Tetragonal Ba2Zr2N3F3 from first principles

The starting structure is that of PbTiO3 (P4mm), with Pb replaced by Ba and O replaced by equal parts of N and F and Ti replaced by Zr in one ordered arrangement.

We optimised the atoms and lattice with plane-wave PBE in Quantum ESPRESSO, keeping the symmetry. We then ran the hybrid HSE06@PBE (GPAW) and r2SCAN (GPAW) on the result. For comparison we relaxed it with the machine-learned potential PET-MAD-S 1.6+D3(BJ).

Computing times, on virtual CPUs of a shared server
Method | k-points | One run
PBE (Quantum ESPRESSO) | 6×6×3 | not given
r2SCAN (GPAW) | 6×6×3 | 10 min on 4 CPUs
HSE06@PBE (GPAW) | 3×3×2 | 94 s on 4 CPUs
PET-MAD-S 1.6+D3(BJ) | n/a | 1 s on 1 CPU
One run is the wall time to compute the 10-atom cell from scratch, at fixed geometry with those k-points, plus any analysis of its bands, orbitals and charges, which differs between methods.

Property | Method and value
Band gap (eV) | PBE gives 1.76, HSE06@PBE gives 3.20, r2SCAN gives 2.10
Formation energy (eV/atom) | PBE gives −2.262, PET-MAD-S 1.6+D3(BJ) gives −2.622
Volume per atom (Å³) | PBE gives 16.17, PET-MAD-S 1.6+D3(BJ) gives 15.68
Harmonic-mean electron mass (m_e) | PBE gives 0.537
Harmonic-mean hole mass (m_e) | PBE gives 1.11

In PBE the gap is nearly direct; the valence edge is mainly N p; the conduction edge is mainly Zr d. mBJ in the program VASP has no result, as it failed a test of convergence.

At 0 K, PET-MAD-S 1.6+D3(BJ) finds it unstable against strain.

{"space_group": "P-4m2 (No. 115)", "abc_angstrom": [4.273, 4.273, 8.852], "angles": [90, 90, 90], "sites": [["N", "2g", 0, 0.5, 0.2354], ["N", "1d", 0, 0, 0.5], ["F", "1a", 0, 0, 0], ["F", "2g", 0.5, 0, 0.229], ["Zr", "2e", 0, 0, 0.2695], ["Ba", "1b", 0.5, 0.5, 0], ["Ba", "1c", 0.5, 0.5, 0.5]]}